Computed properties of Bi3Y2LuO9 (P31m)

Bi3Y2LuO9 was derived from LaScO3 (P3m1; itself made from La2O3 by substitution) by replacing Sc by Y, then replacing La by Bi, then replacing 33.3% of the Y by Lu in an ordered pattern.

VASP relaxed the cell in PBE, with PBE PAW potentials (O, Y_sv, Lu_3, Bi_d), a 520 eV cutoff, Gaussian smearing of 0.02 eV. That geometry also served for the hybrid HSE06@PBE (GPAW). A copy was also relaxed with the machine-learned potential SevenNet-0.

Computing times, on virtual CPUs of a shared server
Method | k-points | One run
PBE (VASP) | 4×5×5 | not given
SCAN (VASP) | 4×5×5 | not given
HSE06@PBE (GPAW) | 3×3×3 | 12 min on 6 CPUs
SevenNet-0 | n/a | under 1 s on 1 CPU
One run is the wall time to compute the 15-atom cell from scratch, at fixed geometry with those k-points, plus any analysis of its bands, orbitals and charges, which differs between methods.

The HSE06@PBE k-mesh misses a band edge, which was reached by a step of 0.61 eV along the PBE bands. Spin-orbit coupling is left out of the properties listed below, though the crystal holds Bi. PBE (VASP): With the Lu_3 pseudopotential, Lu's bonds to O and F come out up to about 1% shorter than in all-electron runs with the same functional, and volumes up to 4% smaller.

The crystal is trigonal (P31m). Its primitive cell in POSCAR format:
Bi3Y2LuO9
1.0
0 0 -6.0326
5.6189 3.244 0
5.6189 -3.244 0
O Lu Y Bi
9 1 2 3
Direct
0.6435 0.0047 0
0.6435 0.3333 0.3286
0.6435 0.662 0.6714
0.3772 0.3333 0
0.3721 0.6667 0.3333
0.3721 0 0.6667
0.9693 0.3333 0.674
0.9693 0.6594 0
0.9693 0.0073 0.326
0.7557 0.3333 0
0.7584 0.6667 0.3333
0.7584 0 0.6667
0.256 0.0023 0
0.256 0.3333 0.3311
0.256 0.6644 0.6689

Band gap (eV): PBE gives 2.25, HSE06@PBE gives 3.35
Formation energy (eV/atom): PBE gives −2.334, SevenNet-0 gives −2.356
Volume per atom (Å³): PBE gives 14.66, SevenNet-0 gives 14.63
Bulk modulus (GPa): SevenNet-0 gives 119
Harmonic-mean electron mass (m_e): PBE gives 0.464

In PBE the gap is direct in this ordered cell; the valence edge is mainly O p.

At 0 K, SevenNet-0 finds no imaginary vibration at the zone centre.